Relaxed structures: BN

In a sheet of BN, one N atom in 16 was replaced by C, O or Se. All runs used one cell of 32 atoms, in which the atoms and the in-plane lattice relaxed.

C substituting for N in a sheet of BN, 1 in 16, spin-polarized, relaxed in PBEsol (VASP):
32
Lattice="-5.0406 -8.7162 0 10.0688 -0.0072 0 0 0 13" pbc="T T F"
B -2.474 -8.69 6.5
B 0.007 -8.717 6.5
B 2.497 -8.719 6.5
B 4.979 -8.695 6.5
N -0.001 -7.264 6.5
N 2.508 -7.266 6.5
N -2.504 -7.244 6.5
N 5.011 -7.25 6.5
B -3.781 -6.537 6.5
B -1.254 -6.529 6.5
B 1.254 -6.541 6.5
B 3.762 -6.532 6.5
N -1.263 -5.085 6.5
N 1.255 -5.092 6.5
N 3.773 -5.089 6.5
N 6.289 -5.091 6.5
B -2.519 -4.359 6.5
B -0.007 -4.373 6.5
B 2.518 -4.375 6.5
B 5.03 -4.364 6.5
N -0.011 -2.932 6.5
N 2.524 -2.934 6.5
N 5.032 -2.91 6.5
N 7.55 -2.912 6.5
B -1.261 -2.179 6.5
B 1.257 -2.238 6.5
B 3.775 -2.183 6.5
B 6.291 -2.183 6.5
C 1.258 -0.728 6.5
N 3.802 -0.724 6.5
N 6.292 -0.732 6.5
N 8.783 -0.727 6.5

O substituting for N in a sheet of BN, 1 in 16, spin-polarized, relaxed in PBEsol (VASP):
32
Lattice="-5.0181 -8.6773 0 10.0238 -0.0072 0 0 0 13" pbc="T T F"
B -2.474 -8.657 6.5
B 4.967 -8.662 6.5
N -2.517 -7.237 6.5
N -0.006 -7.235 6.5
N 2.502 -7.236 6.5
N 5.013 -7.242 6.5
B -1.256 -6.507 6.5
B 1.248 -6.512 6.5
B 3.752 -6.511 6.5
B 6.26 -6.503 6.5
N -1.258 -5.062 6.5
N 1.249 -5.063 6.5
N 3.757 -5.066 6.5
N 6.261 -5.067 6.5
B -0.004 -4.343 6.5
B 2.504 -4.345 6.5
B 5.013 -4.342 6.5
B 7.51 -4.343 6.5
N -0.001 -2.886 6.5
N 2.503 -2.888 6.5
N 5.011 -2.898 6.5
N 7.514 -2.9 6.5
B 1.251 -2.216 6.5
B 3.768 -2.179 6.5
B 6.263 -2.18 6.5
B 8.759 -2.183 6.5
O 1.252 -0.724 6.5
N 3.751 -0.729 6.5
N 6.264 -0.73 6.5
N 8.778 -0.733 6.5
B 5.015 -0.003 6.5
B 7.515 -0.005 6.5

Se substituting for N in a sheet of BN, 1 in 16, spin-polarized, relaxed in PBEsol (VASP):
32
Lattice="-5.019 -8.6788 0 10.0256 -0.0072 0 0 0 13" pbc="T T F"
B 1.243 -6.515 6.334
N -1.265 -5.065 6.335
N 3.752 -5.068 6.335
N 6.26 -0.732 6.335
N -0.012 -7.238 6.351
N 2.496 -7.239 6.351
B -1.263 -6.51 6.379
B 3.749 -6.513 6.379
N 1.244 -5.067 6.351
N 6.256 -5.069 6.381
B -0.012 -4.345 6.379
B 2.5 -4.347 6.379
B 5.006 -4.346 6.363
B 7.508 -4.347 6.363
N 5.007 -2.901 6.381
N 7.509 -2.903 6.381
B 6.259 -2.179 6.363
B 5.01 -0.007 6.379
B 7.51 -0.008 6.379
N -2.518 -7.225 6.522
N 5.002 -7.231 6.522
B 6.255 -6.508 6.488
N -0.017 -2.901 6.522
N 2.507 -2.903 6.522
B 3.761 -2.18 6.488
B 8.756 -2.184 6.488
N 3.762 -0.733 6.522
N 8.757 -0.737 6.522
B -2.452 -8.644 6.763
B 4.935 -8.65 6.763
B 1.246 -2.25 6.763
Se 1.247 -0.726 8.135
